Relaxed structures: Al8NP7

One point defect at a time was put into Al8NP7: Al vacancy (next to 4 P); P interstitial. The perfect cell has 64 atoms. Its lattice was held, and the atoms relaxed.

A neutral Al vacancy (next to 4 P) in Al8NP7 (P-4m2), 64-atom cell, relaxed in r2SCAN:
63
Lattice="-7.5592 7.5592 0 -7.5592 -7.5592 0 7.5592 0 10.5948" pbc="T T T"
P -7.565 -3.767 0.022
P -15.046 0 0.03
P -7.565 3.767 0.022
P -11.066 0 0.145
Al -9.707 -3.751 1.123
Al -5.425 -3.775 1.123
Al -9.707 3.751 1.123
Al -5.425 3.775 1.123
Al -5.712 0 1.34
Al -13.044 0 1.438
Al -1.925 0 1.376
P -5.608 -1.965 2.63
P -9.624 -1.938 2.602
P -9.624 1.938 2.602
P -5.608 1.965 2.63
P -5.587 -5.566 2.659
P -1.985 -1.993 2.66
P -1.985 1.993 2.66
P -5.587 5.566 2.659
Al -7.623 -1.894 3.846
Al -7.623 1.894 3.846
Al -0.002 -1.951 3.921
Al -0.002 1.951 3.921
Al -3.781 -5.386 4.172
Al -3.807 -2.134 4.16
Al -3.807 2.134 4.16
Al -3.781 5.386 4.172
P -11.34 0 5.249
N -3.798 -3.752 5.31
P -7.574 -3.737 5.308
P -7.566 0 5.298
P -3.788 0 5.264
P -0.002 0 5.3
P -7.574 3.737 5.308
N -3.798 3.752 5.31
Al -2.151 -3.783 6.42
Al -5.419 -3.741 6.443
Al -5.419 3.741 6.443
Al -2.151 3.783 6.42
Al -9.514 0 6.675
Al -5.62 0 6.687
Al -1.948 0 6.68
Al 1.953 0 6.674
P -1.967 -5.585 7.949
P -1.97 -1.987 7.93
P 1.987 -1.991 7.924
P -1.97 1.987 7.93
P 1.987 1.991 7.924
P -1.967 5.585 7.949
P -5.547 -1.944 8.002
P -5.547 1.944 8.002
Al 0.01 -5.623 9.229
Al 0.009 -1.918 9.196
Al 0.009 1.918 9.196
Al 0.01 5.623 9.229
Al -3.706 -2.117 9.518
Al 3.781 -2.146 9.455
Al -3.706 2.117 9.518
Al 3.781 2.146 9.455
P -0.104 0 10.541
N 3.783 -3.776 10.593
P 3.761 0 10.563
N 3.783 3.776 10.593

A neutral Al vacancy (next to 4 P) in Al8NP7 (P-4m2), 64-atom cell, relaxed in PBEsol:
63
Lattice="-7.5511 7.5511 0 -7.5511 -7.5511 0 7.5511 0 10.5687" pbc="T T T"
P -7.557 -3.763 0.032
N -3.771 -3.77 0.004
P -15.016 0 0.029
P -7.705 0 0
P -7.557 3.763 0.032
N -3.771 3.77 0.004
P -10.936 0 0.273
Al -5.416 -3.769 1.116
Al -9.698 -3.746 1.13
Al -9.698 3.746 1.13
Al -5.416 3.769 1.116
Al -5.708 0 1.329
Al -13.017 0 1.43
Al -1.92 0 1.368
P -9.644 -1.852 2.511
P -9.644 1.852 2.511
P -5.608 -1.964 2.624
P -5.608 1.964 2.624
P -5.584 -5.556 2.651
P -1.988 -1.99 2.651
P -1.988 1.99 2.651
P -5.584 5.556 2.651
Al -7.65 -1.88 3.8
Al -7.65 1.88 3.8
Al -0.008 -1.951 3.913
Al -0.008 1.951 3.913
Al -3.763 -5.381 4.141
Al -3.807 -2.133 4.15
Al -3.807 2.133 4.15
Al -3.763 5.381 4.141
P -11.328 0 5.215
P -3.785 0 5.243
N -3.789 -3.751 5.288
P -7.574 -3.716 5.289
P -7.564 0 5.274
P -0.003 0 5.291
P -7.574 3.716 5.289
N -3.789 3.751 5.288
Al -2.154 -3.778 6.403
Al -5.411 -3.73 6.42
Al -5.411 3.73 6.42
Al -2.154 3.778 6.403
Al -9.509 0 6.654
Al -5.616 0 6.671
Al -1.95 0 6.672
Al 1.956 0 6.656
P -1.966 -5.576 7.929
P -1.97 -1.984 7.924
P 1.983 -1.993 7.905
P -1.97 1.984 7.924
P 1.983 1.993 7.905
P -1.966 5.576 7.929
P -5.519 -1.939 7.997
P -5.519 1.939 7.997
Al 0.016 -5.613 9.2
Al 0.01 -1.903 9.188
Al 0.01 1.903 9.188
Al 0.016 5.613 9.2
Al 3.778 -2.153 9.435
Al 3.778 2.153 9.435
Al -3.687 -2.097 9.54
Al -3.687 2.097 9.54
P 3.757 0 10.524

A neutral P interstitial in Al8NP7 (P-4m2), 64-atom cell, relaxed in r2SCAN:
65
Lattice="-7.5592 7.5592 0 -7.5592 -7.5592 0 7.5592 0 10.5948" pbc="T T T"
N -3.788 -3.728 0.005
N -3.827 3.811 0.017
P -7.604 -3.694 0.137
P -0.01 0.011 0.055
Al -5.42 -3.717 1.142
Al -9.708 3.836 1.114
Al -5.478 3.79 1.099
Al -9.813 -3.745 1.196
Al -9.434 0.169 1.259
Al -5.636 0.026 1.362
Al -1.953 0.045 1.409
Al -13.157 0.073 1.394
P -9.398 -1.777 2.541
P -5.6 1.995 2.645
P -9.52 2.05 2.634
P -5.694 5.604 2.577
P -5.583 -5.521 2.659
P -5.559 -1.926 2.657
P -2 -1.94 2.651
P -2.023 2.014 2.706
Al -0.05 -1.91 3.928
Al -7.563 1.987 3.924
Al -0.007 1.999 3.918
Al -7.499 -1.845 3.965
Al -4.16 4.632 3.982
Al -3.758 -5.253 4.123
Al -3.782 -2.125 4.171
Al -3.84 1.88 4.217
P -10.18 -1.423 4.575
P -7.588 -3.725 5.326
N -3.787 -3.713 5.308
P -0.045 -3.746 5.347
P -0.007 0.038 5.284
P -3.705 -7.25 5.351
P -3.775 -0.117 5.368
P -7.489 0.099 5.356
N -3.972 3.408 5.394
Al -2.237 3.859 6.349
Al -5.438 -3.745 6.417
Al -2.169 -3.733 6.458
Al -5.528 3.639 6.525
Al -1.913 0.039 6.729
Al 1.917 -0.032 6.656
Al -5.607 0.01 6.78
Al -9.41 0.118 6.786
P 1.983 -2.006 7.921
P 2.003 1.979 7.892
P -2.006 2.057 7.907
P -2.006 5.628 7.943
P -1.958 -5.48 8.035
P -5.604 -1.987 7.985
P -1.985 -1.942 7.978
P -5.64 1.944 8.093
Al -0.007 1.99 9.118
Al 0.003 -1.935 9.209
Al -0.033 5.646 9.223
Al -0.04 -5.567 9.356
Al -3.796 -2.111 9.486
Al 3.769 -2.095 9.47
Al -3.765 2.195 9.481
Al 3.759 2.175 9.478
P 0.044 0.06 10.499
P -3.779 0.044 10.56
P 3.777 0.042 10.571
P -0.033 3.778 10.59

A neutral P interstitial in Al8NP7 (P-4m2), 64-atom cell, relaxed in PBEsol:
65
Lattice="-7.5511 7.5511 0 -7.5511 -7.5511 0 7.5511 0 10.5687" pbc="T T T"
N -3.784 -3.722 0.005
P -7.589 3.767 0.001
N -3.83 3.807 0.014
P -0.011 0.007 0.059
P -7.603 -3.686 0.166
Al -5.407 -3.71 1.133
Al -9.703 3.829 1.108
Al -5.474 3.793 1.087
Al -9.818 -3.746 1.19
Al -9.423 0.168 1.25
Al -5.628 0.036 1.357
Al -1.955 0.048 1.41
Al -13.135 0.085 1.384
P -9.403 -1.783 2.535
P -5.546 -1.92 2.644
P -1.996 -1.942 2.643
P -9.511 2.046 2.628
P -5.585 2.007 2.639
P -5.674 5.609 2.565
P -5.575 -5.506 2.654
P -2.032 2.017 2.708
Al -0.042 -1.906 3.915
Al -7.486 -1.841 3.947
Al -7.551 1.992 3.913
Al -0.009 2.007 3.906
Al -4.127 4.623 3.952
Al -3.751 -5.254 4.117
Al -3.775 -2.134 4.16
Al -3.84 1.858 4.222
P -10.124 -1.427 4.597
P -3.711 -7.261 5.333
P -7.584 -3.713 5.322
N -3.783 -3.715 5.295
P -0.045 -3.736 5.341
P -0.012 0.043 5.266
P -7.483 0.102 5.342
P -3.772 -0.137 5.366
N -3.966 3.399 5.375
Al -2.247 3.864 6.315
Al -5.43 -3.745 6.392
Al -2.172 -3.725 6.436
Al -5.521 3.628 6.503
Al 1.907 -0.048 6.643
Al -1.906 0.043 6.722
Al -5.605 0.007 6.776
Al -9.402 0.13 6.78
P 1.982 -2.019 7.906
P 2.006 1.971 7.862
P -2.008 2.072 7.878
P -2.01 5.62 7.916
P -1.959 -5.458 8.021
P -5.6 -1.998 7.968
P -1.986 -1.943 7.96
P -5.637 1.944 8.084
Al -0.007 1.989 9.082
Al 0.002 -1.945 9.19
Al -0.039 5.636 9.199
Al -0.045 -5.555 9.349
Al -3.793 -2.113 9.466
Al 3.766 -2.093 9.451
Al -3.756 2.201 9.459
Al 3.747 2.178 9.456
P -3.772 0.047 10.516
P 3.775 0.045 10.535
P 0.047 0.059 10.465
